Relaxed structures: In2Ga5AlP8

A uniaxial stress strained In2Ga5AlP8 along [1-100]. Positive strain is tensile. Indices refer to the conventional cell of the ordered crystal (P3m1). The atoms and the rest of the lattice relaxed, so that the only stress is the imposed one.

In2Ga5AlP8 (P3m1), +1% uniaxial strain along [1-100], relaxed in PBEsol (VASP):
{"group": "Cm", "cell": {"a": 6.84, "b": 3.898, "c": 25.829, "beta": 90.0}, "sites": [["Al", "2a", 0.1669, 0.5, 0.7553], ["Ga", "2a", 0.1671, 0.5, 0.9983], ["Ga", "2a", 0.1672, 0.5, 0.2405], ["Ga", "2a", 0.3327, 0, 0.6341], ["Ga", "2a", 0.3328, 0, 0.8771], ["Ga", "2a", 0.333, 0, 0.1195], ["In", "2a", 0.1667, 0.5, 0.5062], ["In", "2a", 0.3335, 0, 0.37], ["P", "2a", 0.1649, 0.5, 0.6046], ["P", "2a", 0.1649, 0.5, 0.3315], ["P", "2a", 0.1649, 0.5, 0.8474], ["P", "2a", 0.1651, 0.5, 0.09], ["P", "2a", 0.3349, 0, 0.9688], ["P", "2a", 0.3349, 0, 0.7259], ["P", "2a", 0.3351, 0, 0.2112], ["P", "2a", 0.3353, 0, 0.4676]]}

In2Ga5AlP8 (P3m1), +2% uniaxial strain along [1-100], relaxed in PBEsol (VASP):
{"group": "Cm", "cell": {"a": 6.907, "b": 3.886, "c": 25.788, "beta": 90.0}, "sites": [["Al", "2a", 0.1673, 0.5, 0.7552], ["Ga", "2a", 0.1672, 0.5, 0.9982], ["Ga", "2a", 0.1672, 0.5, 0.2405], ["Ga", "2a", 0.3326, 0, 0.877], ["Ga", "2a", 0.3326, 0, 0.634], ["Ga", "2a", 0.3326, 0, 0.1194], ["In", "2a", 0.167, 0.5, 0.5061], ["In", "2a", 0.3333, 0, 0.3699], ["P", "2a", 0.1629, 0.5, 0.3317], ["P", "2a", 0.1636, 0.5, 0.8474], ["P", "2a", 0.1637, 0.5, 0.09], ["P", "2a", 0.1637, 0.5, 0.6046], ["P", "2a", 0.3361, 0, 0.9688], ["P", "2a", 0.3362, 0, 0.2113], ["P", "2a", 0.3366, 0, 0.7259], ["P", "2a", 0.3374, 0, 0.4677]]}

In2Ga5AlP8 (P3m1), +3% uniaxial strain along [1-100], relaxed in PBEsol (VASP):
{"group": "Cm", "cell": {"a": 6.975, "b": 3.876, "c": 25.747, "beta": 90.01}, "sites": [["Al", "2a", 0.1676, 0.5, 0.755], ["Ga", "2a", 0.1675, 0.5, 0.9981], ["Ga", "2a", 0.1676, 0.5, 0.2405], ["Ga", "2a", 0.3321, 0, 0.8769], ["Ga", "2a", 0.3321, 0, 0.1194], ["Ga", "2a", 0.3322, 0, 0.6339], ["In", "2a", 0.1674, 0.5, 0.5059], ["In", "2a", 0.3333, 0, 0.3698], ["P", "2a", 0.1612, 0.5, 0.3319], ["P", "2a", 0.1622, 0.5, 0.8474], ["P", "2a", 0.1623, 0.5, 0.0901], ["P", "2a", 0.1624, 0.5, 0.6047], ["P", "2a", 0.3373, 0, 0.9689], ["P", "2a", 0.3375, 0, 0.2115], ["P", "2a", 0.3381, 0, 0.726], ["P", "2a", 0.3394, 0, 0.4679]]}

In2Ga5AlP8 (P3m1), +3% uniaxial strain along [1-100], other dimensions held, relaxed in PBEsol (VASP):
{"group": "Cm", "cell": {"a": 6.975, "b": 3.91, "c": 25.868, "beta": 90.0}, "sites": [["Al", "2a", 0.1674, 0.5, 0.245], ["Ga", "2a", 0.1672, 0.5, 0.0019], ["Ga", "2a", 0.1673, 0.5, 0.7593], ["Ga", "2a", 0.3323, 0, 0.8805], ["Ga", "2a", 0.3323, 0, 0.1231], ["Ga", "2a", 0.3325, 0, 0.3661], ["In", "2a", 0.1672, 0.5, 0.4942], ["In", "2a", 0.3334, 0, 0.6302], ["P", "2a", 0.1626, 0.5, 0.6679], ["P", "2a", 0.1633, 0.5, 0.9099], ["P", "2a", 0.1633, 0.5, 0.1527], ["P", "2a", 0.1635, 0.5, 0.3954], ["P", "2a", 0.3363, 0, 0.0311], ["P", "2a", 0.3364, 0, 0.7885], ["P", "2a", 0.3369, 0, 0.274], ["P", "2a", 0.338, 0, 0.5321]]}
